Relaxed structures: MgPb2Sn2S5

In MgPb2Sn2S5, one S atom in 15 (site 3 of 5) was replaced by P, As or Se. All runs used one cell of 30 atoms, in which the atoms and the lattice relaxed.

MgPb2Sn2S5 (R3m), relaxed in r2SCAN+rVV10:
{"group": "R3m", "cell": {"a": 4.042, "c": 50.284}, "sites": [["Mg", "3a", 0, 0, 0.1996], ["Pb", "3a", 0, 0, 0.4016], ["Pb", "3a", 0, 0, 0.5966], ["S", "3a", 0, 0, 0.1038], ["S", "3a", 0, 0, 0.2987], ["S", "3a", 0, 0, 0.5052], ["S", "3a", 0, 0, 0.6988], ["S", "3a", 0, 0, 0.8928], ["Sn", "3a", 0, 0, 0.804], ["Sn", "3a", 0, 0, 0.999]]}

P substituting for S (site 3 of 5) in MgPb2Sn2S5 (R3m), 1 in 15, relaxed in r2SCAN:
30
Lattice="-0.0006 6.9773 -0.0003 6.0416 3.4881 -0.0007 -2.0124 -1.1619 -17.0666" pbc="T T T"
S 0.001 0 -15.24
S 2.015 3.489 -15.207
S 4.028 6.978 -15.241
Pb 2.015 1.166 -13.522
Pb 0.003 4.651 -13.522
Pb 4.027 4.651 -13.519
S 0.002 2.327 -11.516
S 4.026 2.331 -11.518
S 2.017 5.81 -11.518
Mg 2 3.48 -10.288
Mg 0.018 6.969 -10.288
Mg 4.029 6.997 -10.288
S -0.004 4.653 -8.738
P 4.028 4.652 -8.661
S 2.013 8.136 -8.739
Sn -0.084 2.278 -7.142
Sn 4.031 2.423 -7.142
Sn 2.1 5.768 -7.142
S -0.031 0.017 -5.243
S 2.043 3.506 -5.238
S 4.027 6.941 -5.243
Pb 2.014 1.163 -3.594
Pb 0 4.652 -3.594
Pb 4.028 4.651 -3.574
S 0.019 2.337 -1.567
S 1.994 5.824 -1.565
S 4.026 9.28 -1.566
Sn 2.009 3.486 0
Sn 0.003 6.975 0.001
Sn 4.028 6.981 0.001

P substituting for S (site 3 of 5) in MgPb2Sn2S5 (R3m), 1 in 15, relaxed in PBEsol:
30
Lattice="-0.0002 6.9218 -0.0001 5.9942 3.4607 -0.0002 -1.9977 -1.1534 -16.7467" pbc="T T T"
Sn 0 2.307 -16.722
Sn 3.996 2.308 -16.722
Sn 1.998 5.768 -16.722
S 0 0.001 -14.988
S 1.999 3.461 -14.974
S 3.996 6.921 -14.988
Pb 1.998 1.155 -13.236
Pb 0.001 4.614 -13.236
Pb 3.995 4.614 -13.235
S 0 2.308 -11.339
S 3.996 2.309 -11.338
S 2 5.767 -11.338
Mg 1.98 3.451 -10.037
Mg 0.018 6.912 -10.038
Mg 3.996 6.943 -10.038
S 1.998 1.153 -8.595
S -0.001 4.614 -8.595
P 3.997 4.615 -8.535
Sn -0.08 2.261 -6.968
Sn 3.997 2.401 -6.968
Sn 2.079 5.722 -6.968
S -0.015 0.008 -5.186
S 2.013 3.47 -5.186
S 3.996 6.904 -5.186
Pb 1.998 1.154 -3.481
Pb 0 4.615 -3.481
Pb 3.996 4.615 -3.483
S 0.01 2.313 -1.58
S 1.988 5.774 -1.58
S 3.996 9.217 -1.58

P substituting for S (site 3 of 5) in MgPb2Sn2S5 (R3m), 1 in 15, relaxed in r2SCAN+rVV10:
30
Lattice="-0.0006 6.9387 -0.0001 6.0082 3.4688 -0.0003 -2.0021 -1.1559 -16.9689" pbc="T T T"
Sn -0.002 2.312 -16.956
Sn -2.001 5.782 -16.956
Sn 2.003 5.784 -16.956
S 0 0 -15.168
S 4.006 6.939 -15.169
S 2.003 3.469 -15.144
Pb 2.003 1.159 -13.428
Pb 0.002 4.625 -13.428
Pb 4.004 4.625 -13.426
S 0 2.313 -11.469
S 4.004 2.317 -11.468
S 2.006 5.778 -11.468
Mg 1.987 3.46 -10.202
Mg 0.017 6.93 -10.203
Mg 4.006 6.958 -10.203
S 2.002 1.155 -8.707
S -0.001 4.626 -8.707
P 4.006 4.626 -8.622
Sn -0.083 2.265 -7.085
Sn 4.006 2.409 -7.085
Sn 2.086 5.735 -7.085
S -0.028 0.016 -5.228
S 2.03 3.485 -5.228
S 4.005 6.906 -5.228
Pb 2.003 1.156 -3.557
Pb 0 4.626 -3.557
Pb 4.005 4.626 -3.54
S 0.016 2.322 -1.574
S 1.985 5.792 -1.573
S 4.005 9.232 -1.573

As substituting for S (site 3 of 5) in MgPb2Sn2S5 (R3m), 1 in 15, relaxed in r2SCAN:
30
Lattice="-0.0005 6.9964 -0.0002 6.0583 3.4977 -0.0004 -2.0187 -1.1655 -17.0923" pbc="T T T"
S -0.001 0 -15.264
S 4.038 6.995 -15.264
S 2.022 3.5 -15.23
Pb 2.02 1.168 -13.56
Pb 0.002 4.664 -13.56
Pb 4.038 4.664 -13.562
S 0.001 2.333 -11.541
S 4.036 2.337 -11.543
S 2.022 5.825 -11.543
Mg 1.973 3.471 -10.333
Mg 0.05 6.968 -10.332
Mg 4.039 7.054 -10.332
S -0.004 4.667 -8.731
As 4.039 4.664 -8.713
S 2.02 8.158 -8.731
Sn -0.049 2.304 -7.127
Sn 4.042 2.388 -7.129
Sn 2.069 5.804 -7.129
S -0.026 0.014 -5.231
S 2.044 3.513 -5.225
S 4.038 6.966 -5.232
Pb 2.02 1.166 -3.582
Pb 0 4.665 -3.582
Pb 4.039 4.664 -3.578
S 0.018 2.342 -1.561
S 2.001 5.839 -1.562
S 4.037 9.309 -1.562
Sn 2.015 3.496 -0.006
Sn 0.004 6.994 -0.004
Sn 4.039 7.001 -0.004

As substituting for S (site 3 of 5) in MgPb2Sn2S5 (R3m), 1 in 15, relaxed in PBEsol:
30
Lattice="-0.0003 6.9436 0 6.013 3.4716 0 -2.0044 -1.1572 -16.7553" pbc="T T T"
Sn -0.001 2.314 -16.732
Sn 4.009 2.314 -16.732
Sn 2.004 5.786 -16.732
S 0 0 -14.999
S 2.005 3.472 -14.989
S 4.009 6.943 -14.999
Pb 2.004 1.158 -13.258
Pb 0 4.629 -13.258
Pb 4.008 4.628 -13.261
S -0.007 2.311 -11.358
S 4.008 2.324 -11.359
S 2.012 5.781 -11.359
Mg 1.937 3.433 -10.067
Mg 0.067 6.904 -10.068
Mg 4.008 7.022 -10.068
S 2.004 1.157 -8.586
S 0 4.629 -8.586
As 4.009 4.629 -8.584
Sn -0.052 2.285 -6.942
Sn 4.009 2.374 -6.942
Sn 2.056 5.757 -6.942
S -0.011 0.006 -5.171
S 2.015 3.478 -5.17
S 4.008 6.931 -5.171
Pb 2.004 1.157 -3.464
Pb 0 4.629 -3.464
Pb 4.009 4.629 -3.476
S 0.007 2.318 -1.575
S 1.998 5.79 -1.576
S 4.008 9.25 -1.576

As substituting for S (site 3 of 5) in MgPb2Sn2S5 (R3m), 1 in 15, relaxed in r2SCAN+rVV10:
30
Lattice="-0.0001 6.9562 -0.0002 6.0241 3.478 -0.0005 -2.007 -1.1588 -16.9959" pbc="T T T"
Sn -0.001 2.318 -16.986
Sn -2.005 5.797 -16.986
Sn 2.009 5.799 -16.986
S 0 0.001 -15.193
S 2.009 3.479 -15.171
S 4.017 6.955 -15.194
Pb 2.009 1.162 -13.465
Pb 0.003 4.637 -13.465
Pb 4.015 4.637 -13.467
S -0.001 2.318 -11.497
S 4.014 2.325 -11.497
S 2.013 5.792 -11.497
Mg 1.956 3.448 -10.245
Mg 0.055 6.926 -10.245
Mg 4.018 7.018 -10.246
S 2.008 1.159 -8.704
S -0.001 4.637 -8.704
As 4.017 4.638 -8.675
Sn -0.05 2.29 -7.073
Sn 4.017 2.379 -7.072
Sn 2.061 5.768 -7.072
S -0.024 0.014 -5.22
S 2.032 3.492 -5.22
S 4.016 6.928 -5.22
Pb 2.008 1.16 -3.545
Pb 0 4.638 -3.545
Pb 4.016 4.638 -3.542
S 0.014 2.327 -1.57
S 1.993 5.805 -1.571
S 4.015 9.258 -1.572

Se substituting for S (site 3 of 5) in MgPb2Sn2S5 (R3m), 1 in 15, relaxed in r2SCAN:
30
Lattice="0.0001 7.0587 0.0002 6.1131 3.5294 0.0004 -2.0386 -1.177 -16.8713" pbc="T T T"
Sn -0.007 2.349 -16.827
Sn -2.033 5.881 -16.825
Sn 2.039 5.887 -16.825
S -0.007 0.001 -15.13
S 2.043 3.532 -15.102
S 4.073 7.052 -15.13
Pb 2.037 1.182 -13.344
Pb 0.004 4.703 -13.344
Pb 4.071 4.703 -13.345
S 0.003 2.354 -11.475
S 4.069 2.354 -11.474
S 2.036 5.876 -11.474
Mg 1.959 3.484 -10.135
Mg 0.079 7.013 -10.132
Mg 4.075 7.15 -10.132
S -0.004 4.705 -8.701
Se 4.078 4.707 -8.686
S 2.035 8.232 -8.701
Sn 0.018 2.363 -6.919
Sn 2.021 5.895 -6.916
Sn 4.078 9.391 -6.916
S -0.023 0.01 -5.225
S 2.061 3.543 -5.218
S 4.073 7.034 -5.225
Pb 2.039 1.177 -3.436
Pb 0.001 4.707 -3.436
Pb 4.074 4.705 -3.446
S 0.015 2.362 -1.61
S 2.022 5.889 -1.62
S 4.074 9.395 -1.62

Se substituting for S (site 3 of 5) in MgPb2Sn2S5 (R3m), 1 in 15, relaxed in PBEsol:
30
Lattice="-0.0003 6.9942 0 6.0567 3.4969 -0.0001 -2.0188 -1.1656 -16.6546" pbc="T T T"
Sn 0 2.332 -16.61
Sn 4.038 2.332 -16.611
Sn 2.02 5.828 -16.611
S -0.003 0.002 -14.936
S 2.021 3.498 -14.925
S 4.038 6.991 -14.936
Pb 2.019 1.166 -13.175
Pb 0.001 4.663 -13.175
Pb 4.038 4.663 -13.177
S -0.004 2.329 -11.329
S 4.037 2.338 -11.327
S 2.024 5.824 -11.327
Mg 1.947 3.455 -10.003
Mg 0.072 6.953 -10.003
Mg 4.038 7.077 -10.003
S 2.017 1.165 -8.578
S -0.002 4.661 -8.578
Se 4.038 4.663 -8.581
Sn 0.025 2.346 -6.826
Sn 1.997 5.843 -6.823
Sn 4.039 9.299 -6.823
S -0.017 0.008 -5.158
S 2.035 3.506 -5.159
S 4.036 6.975 -5.159
Pb 2.02 1.166 -3.393
Pb 0 4.664 -3.393
Pb 4.038 4.663 -3.393
S 0.006 2.335 -1.593
S 2.011 5.833 -1.597
S 4.037 9.317 -1.597

Se substituting for S (site 3 of 5) in MgPb2Sn2S5 (R3m), 1 in 15, relaxed in r2SCAN+rVV10:
30
Lattice="0.0001 7.0241 0.0001 6.0832 3.5121 0.0001 -2.0279 -1.1708 -16.7922" pbc="T T T"
Sn -0.003 2.34 -16.747
Sn 2.029 5.856 -16.746
Sn 4.058 9.365 -16.746
S -0.005 0.002 -15.061
S 4.055 7.019 -15.061
S 2.032 3.514 -15.039
Pb 2.028 1.174 -13.282
Pb 0.003 4.681 -13.282
Pb 4.053 4.681 -13.28
S 0 2.341 -11.423
S 4.051 2.345 -11.421
S 2.029 5.848 -11.421
Mg 1.954 3.469 -10.085
Mg 0.074 6.981 -10.084
Mg 4.055 7.11 -10.084
S 2.025 1.169 -8.66
S -0.003 4.681 -8.66
Se 4.058 4.684 -8.647
Sn 0.021 2.354 -6.885
Sn 2.009 5.867 -6.881
Sn 4.058 9.343 -6.881
S -0.021 0.01 -5.201
S 2.05 3.525 -5.198
S 4.053 7.001 -5.201
Pb 2.029 1.171 -3.42
Pb 0.001 4.683 -3.42
Pb 4.055 4.683 -3.423
S 0.012 2.348 -1.604
S 2.015 5.86 -1.613
S 4.055 9.351 -1.612
